Relaxed structures: CuCNS

In CuCNS, one Cu atom in 8 was replaced by Sn or Te. All runs used one cell of 32 atoms, in which the atoms and the lattice relaxed.

Sn substituting for Cu in CuCNS (R3m), 1 in 8, spin-polarized, relaxed in r2SCAN:
{"group": "R3m", "cell": {"a": 7.704, "c": 33.521}, "sites": [["C", "3a", 0, 0, 0.1248], ["C", "3a", 0, 0, 0.5871], ["C", "9b", 0.0149, 0.5075, 0.5905], ["C", "9b", 0.1707, 0.3414, 0.4211], ["Cu", "3a", 0, 0, 0.4957], ["Cu", "9b", 0.081, 0.5405, 0.501], ["Cu", "9b", 0.1716, 0.3432, 0.3294], ["N", "3a", 0, 0, 0.0897], ["N", "3a", 0, 0, 0.5523], ["N", "9b", 0.0575, 0.5287, 0.5567], ["N", "9b", 0.1727, 0.3454, 0.3863], ["S", "3a", 0, 0, 0.1726], ["S", "3a", 0, 0, 0.637], ["S", "9b", 0.0057, 0.5028, 0.1376], ["S", "9b", 0.1788, 0.3577, 0.9723], ["Sn", "3a", 0, 0, 0.0254]]}

Sn substituting for Cu in CuCNS (R3m), 1 in 8, spin-polarized, relaxed in PBEsol:
{"group": "R3m", "cell": {"a": 7.611, "c": 33.396}, "sites": [["C", "3a", 0, 0, 0.4116], ["C", "3a", 0, 0, 0.8803], ["C", "9b", 0.0052, 0.5026, 0.9109], ["C", "9b", 0.1687, 0.3373, 0.7429], ["Cu", "3a", 0, 0, 0.5031], ["Cu", "9b", 0.0105, 0.5053, 0.0024], ["Cu", "9b", 0.1919, 0.3837, 0.8327], ["N", "3a", 0, 0, 0.4467], ["N", "3a", 0, 0, 0.9156], ["N", "9b", 0.009, 0.5045, 0.9461], ["N", "9b", 0.1907, 0.3814, 0.777], ["S", "3a", 0, 0, 0.3613], ["S", "3a", 0, 0, 0.8319], ["S", "9b", 0.0308, 0.5154, 0.3606], ["S", "9b", 0.1684, 0.3368, 0.194], ["Sn", "3a", 0, 0, 0.9804]]}

Te substituting for Cu in CuCNS (R3m), 1 in 8, spin-polarized, relaxed in r2SCAN:
32
Lattice="-3.8139 6.7703 0.0393 3.7937 6.7585 0.158 -3.9705 -2.4123 -11.032" pbc="T T T"
Cu -2.26 0.725 -10.789
Cu -4.119 4.304 -10.797
Cu -2.122 7.687 -10.783
S -4.053 2.046 -10.114
S -2.22 5.462 -10.126
S -5.989 5.348 -9.973
S -4.112 8.536 -9.928
C -4.003 2.072 -8.45
C -1.953 5.461 -8.498
C -5.847 5.452 -8.339
C -3.975 8.964 -8.341
N -1.729 5.447 -7.352
N -3.926 2.129 -7.289
N -5.848 5.443 -7.174
N -3.883 9.223 -7.205
Cu -1.689 5.541 -5.457
Cu -3.837 2.208 -5.4
Cu -3.854 8.911 -5.3
Cu 1.801 5.476 -5.172
S -3.762 6.616 -5.141
S -1.957 3.383 -4.639
S 0.015 6.747 -4.489
S -1.922 10.084 -4.432
C -3.888 7.546 -3.764
C -1.973 3.406 -2.974
C -0.093 6.716 -2.824
C -1.96 9.992 -2.77
N -0.226 0.98 -2.624
N -1.983 3.427 -1.809
N -0.139 6.709 -1.661
N -1.983 9.95 -1.607
Te -3.968 6.235 -1.147

Te substituting for Cu in CuCNS (R3m), 1 in 8, spin-polarized, relaxed in PBEsol:
32
Lattice="-3.776 6.6815 0.0504 3.7815 6.6847 0.1311 -3.8948 -2.3789 -10.9647" pbc="T T T"
Cu -2.155 0.789 -10.752
Cu -3.995 4.267 -10.759
Cu -2.027 7.635 -10.741
S -3.953 2.047 -10.074
S -2.132 5.428 -10.095
S -5.837 5.33 -9.956
S -3.992 8.45 -9.883
C -1.909 5.415 -8.457
C -3.923 2.059 -8.405
C -5.736 5.41 -8.312
C -3.88 8.841 -8.278
N -1.706 5.373 -7.299
N -3.867 2.103 -7.235
N -5.79 5.368 -7.142
N -3.814 9.068 -7.127
Cu -1.704 5.452 -5.426
Cu 1.796 5.409 -5.198
Cu -3.795 8.781 -5.245
Cu -0.019 8.841 -5.233
S -3.74 6.488 -5.076
S -1.934 3.309 -4.624
S 0.015 6.642 -4.509
S -1.883 9.945 -4.444
C -3.818 7.451 -3.705
C -1.947 3.346 -2.956
C -0.068 6.619 -2.839
C -1.914 9.891 -2.777
N -0.167 0.955 -2.564
N -1.955 3.383 -1.785
N -0.101 6.618 -1.669
N -1.932 9.884 -1.606
Te -3.896 6.175 -1.036
